Relaxed structures: In3Ga2AlP6

Hydrostatic pressure was applied to In3Ga2AlP6. The atoms and the lattice relaxed at each pressure.

In3Ga2AlP6 (Pm), at 1.5 GPa, relaxed in r2SCAN (VASP):
{"group": "Pm", "cell": {"a": 5.65, "b": 3.98, "c": 11.978, "beta": 90.03}, "sites": [["Al", "1b", 0.4981, 0.5, 0.4928], ["Ga", "1a", 0.001, 0, 0.0047], ["Ga", "1a", 0.9973, 0, 0.335], ["In", "1a", 0.9993, 0, 0.6593], ["In", "1b", 0.4989, 0.5, 0.1719], ["In", "1b", 0.5008, 0.5, 0.8365], ["P", "1a", 0.7304, 0, 0.4877], ["P", "1a", 0.7704, 0, 0.8417], ["P", "1a", 0.7723, 0, 0.1691], ["P", "1b", 0.2295, 0.5, 0.0034], ["P", "1b", 0.231, 0.5, 0.342], ["P", "1b", 0.2711, 0.5, 0.6559]]}

In3Ga2AlP6 (Pm), at 1.5 GPa, relaxed in PBEsol (VASP):
{"group": "Pm", "cell": {"a": 5.63, "b": 3.969, "c": 11.937, "beta": 90.03}, "sites": [["Al", "1b", 0.4987, 0.5, 0.4929], ["Ga", "1a", 0.0008, 0, 0.0047], ["Ga", "1a", 0.9978, 0, 0.3347], ["In", "1a", 0.9991, 0, 0.6593], ["In", "1b", 0.4988, 0.5, 0.1719], ["In", "1b", 0.5006, 0.5, 0.8367], ["P", "1a", 0.7317, 0, 0.4877], ["P", "1a", 0.7702, 0, 0.8415], ["P", "1a", 0.7718, 0, 0.1691], ["P", "1b", 0.2292, 0.5, 0.0035], ["P", "1b", 0.2306, 0.5, 0.3416], ["P", "1b", 0.2707, 0.5, 0.6564]]}

In3Ga2AlP6 (Pm), at 3 GPa, relaxed in r2SCAN (VASP):
{"group": "Pm", "cell": {"a": 5.617, "b": 3.956, "c": 11.909, "beta": 90.03}, "sites": [["Al", "1b", 0.4985, 0.5, 0.4928], ["Ga", "1a", 0.0009, 0, 0.0047], ["Ga", "1a", 0.9978, 0, 0.3349], ["In", "1a", 0.9987, 0, 0.6591], ["In", "1b", 0.4988, 0.5, 0.172], ["In", "1b", 0.5003, 0.5, 0.8366], ["P", "1a", 0.7304, 0, 0.4875], ["P", "1a", 0.7706, 0, 0.8416], ["P", "1a", 0.7725, 0, 0.1691], ["P", "1b", 0.2292, 0.5, 0.0035], ["P", "1b", 0.2309, 0.5, 0.3421], ["P", "1b", 0.2713, 0.5, 0.6559]]}

In3Ga2AlP6 (Pm), at 3 GPa, relaxed in PBEsol (VASP):
{"group": "Pm", "cell": {"a": 5.597, "b": 3.944, "c": 11.868, "beta": 90.04}, "sites": [["Al", "1b", 0.499, 0.5, 0.4929], ["Ga", "1a", 0.0009, 0, 0.0047], ["Ga", "1a", 0.9981, 0, 0.3346], ["In", "1a", 0.9986, 0, 0.6591], ["In", "1b", 0.4987, 0.5, 0.1721], ["In", "1b", 0.5003, 0.5, 0.8368], ["P", "1a", 0.7316, 0, 0.4874], ["P", "1a", 0.7705, 0, 0.8415], ["P", "1a", 0.772, 0, 0.169], ["P", "1b", 0.2291, 0.5, 0.0037], ["P", "1b", 0.2303, 0.5, 0.3418], ["P", "1b", 0.2709, 0.5, 0.6564]]}

In3Ga2AlP6 (Pm), at 6 GPa, relaxed in r2SCAN (VASP):
{"group": "Pm", "cell": {"a": 5.562, "b": 3.915, "c": 11.791, "beta": 90.04}, "sites": [["Al", "1b", 0.499, 0.5, 0.4928], ["Ga", "1a", 0.0009, 0, 0.0048], ["Ga", "1a", 0.9983, 0, 0.3349], ["In", "1a", 0.998, 0, 0.6589], ["In", "1b", 0.4986, 0.5, 0.1723], ["In", "1b", 0.4998, 0.5, 0.8367], ["P", "1a", 0.7304, 0, 0.4871], ["P", "1a", 0.771, 0, 0.8416], ["P", "1a", 0.7728, 0, 0.1691], ["P", "1b", 0.229, 0.5, 0.0037], ["P", "1b", 0.2305, 0.5, 0.3423], ["P", "1b", 0.2716, 0.5, 0.6558]]}

In3Ga2AlP6 (Pm), at 6 GPa, relaxed in PBEsol (VASP):
{"group": "Pm", "cell": {"a": 5.538, "b": 3.901, "c": 11.744, "beta": 90.05}, "sites": [["Al", "1b", 0.4995, 0.5, 0.4929], ["Ga", "1a", 0.0011, 0, 0.0047], ["Ga", "1a", 0.9986, 0, 0.3344], ["In", "1a", 0.9977, 0, 0.6587], ["In", "1b", 0.4985, 0.5, 0.1726], ["In", "1b", 0.4998, 0.5, 0.8371], ["P", "1a", 0.7314, 0, 0.4868], ["P", "1a", 0.7711, 0, 0.8414], ["P", "1a", 0.7723, 0, 0.1689], ["P", "1b", 0.2289, 0.5, 0.004], ["P", "1b", 0.2297, 0.5, 0.3421], ["P", "1b", 0.2713, 0.5, 0.6564]]}
